PbZnSSe (P3m1)

This crystal was modelled from PbCdSSe (P3m1; itself made from CdS by substitution) by replacing Cd by Zn.

How was it computed?
Structure relaxed by PBEsol in the program GPAW. Also run on that structure: the hybrid HSE06@PBE (GPAW) and LAK (VASP). Relaxed separately: the machine-learned potential PET-MAD-S 1.6.

Computing times, on virtual CPUs of a shared server
Method | k-points | One run
PBEsol (GPAW) | 8×8×4 | 48 s on 2 CPUs
LAK (VASP) | 8×8×4 | not given
HSE06@PBE (GPAW) | 5×5×2 | 53 s on 2 CPUs
PET-MAD-S 1.6 | n/a | under 1 s on 1 CPU
One run is the wall time to compute the 4-atom cell from scratch, at fixed geometry with those k-points, plus any analysis of its bands, orbitals and charges, which differs between methods.

A machine-learned potential finds that this structure, once disturbed, distorts and gains at least 60 meV per atom. The HSE06@PBE k-mesh misses a band edge, which was reached by a step of 0.33 eV along the PBEsol bands. Spin-orbit coupling is left out of the properties listed below, though the crystal holds Pb. The formation energy's elemental references include the S8 molecule.

What does the calculation predict?
Property | Method and value
Band gap (eV) | PBEsol gives 0.71, HSE06@PBE gives 1.29, LAK gives 1.15
Formation energy (eV/atom) | PBEsol gives −0.465, PET-MAD-S 1.6 gives −0.643
Volume per atom (Å³) | PBEsol gives 27.48, PET-MAD-S 1.6 gives 28.27
Harmonic-mean electron mass (m_e) | PBEsol gives 0.360

In PBEsol the gap is indirect; the valence edge is mainly Se p and S p.

What is known of its stability?
At 0 K, PET-MAD-S 1.6 finds it unstable against strain.

Where are the atoms?
Trigonal, P3m1 (No. 156), with a = 4.026 Å, c = 7.829 Å
S 1b (1/3, 2/3, 0.819)
Se 1a (0, 0, 0.420)
Zn 1b (1/3, 2/3, 0.514)
Pb 1a (0, 0, 0.001)

Zn has 1 S at 2.39 and 3 Se at 2.44 Å; Pb has 3 S at 2.72 and 1 Se at 3.28 Å.